PdPt2Te6 (R-3)

This crystal was derived from PdTe2 (P-3m1) by replacing 66.7% of the Pd by Pt in an ordered pattern.

Method
We optimised the atoms and lattice with plane-wave PBEsol in VASP, keeping the symmetry. For comparison we relaxed it with the machine-learned potential PET-OMAD-S and LDA (Quantum ESPRESSO).

Computing times, on virtual CPUs of a shared Intel Xeon server
Method | k-points | One run
PBEsol (VASP) | 6×6×6 | not given
LDA (Quantum ESPRESSO) | 6×6×6 | 1.7 min on 8 CPUs
PET-OMAD-S | n/a | under 1 s on 1 CPU
One run is the wall time to compute the 9-atom cell from scratch, at fixed geometry with those k-points, plus any analysis of its bands, orbitals and charges, which differs between methods.

The thermal expansion is from quasi-harmonic theory to first order, for the perfect crystal. Against 85 measured crystals, PBEsol's mean coefficient was typically 8% off in insulators and 12% in metals, mostly too low, and one time in ten a quarter off or more. The phonons were computed in supercells, with k-meshes of their own and a smearing of 0.3 eV. The learned potential's expansion is only a rough guide: typically 10% off PBEsol's, and at times a third or more. A metal's electrons add a small part, which the learned potential leaves out. The heat capacity is that of harmonic phonons and any free electrons at the static lattice, with the work of expansion. Against 97 measured crystals, PBEsol's heat capacity was typically 1.5% off, and one time in ten 5% or more.

Structure
The crystal is trigonal, R-3 (No. 148, hexagonal axes), with a = 6.999 Å, c = 15.368 Å. Its sites are Pt 6c (0, 0, 0.1670); Pd 3b (0, 0, 1/2); Te 18f (0.3344, 0.0013, 0.2546).

Stability
At 0 K, PBEsol finds no imaginary vibration at the zone centre.

Properties
Property | PBEsol | PET-OMAD-S | LDA
Formation energy (eV/atom) | −0.398 | n/a | −0.355
Volume per atom (Å³) | 24.15 | 24.02 | 23.77
Mean linear thermal expansion coefficient at 300 K (10⁻⁶/K) | 10.5 | 16.8 | n/a
Heat capacity at constant pressure at 300 K (J/(K·mol of atoms)) | 24.8 | 25.0 | n/a

It has no band gap in PBEsol, and the states at the Fermi level are mainly Te p and Pt d.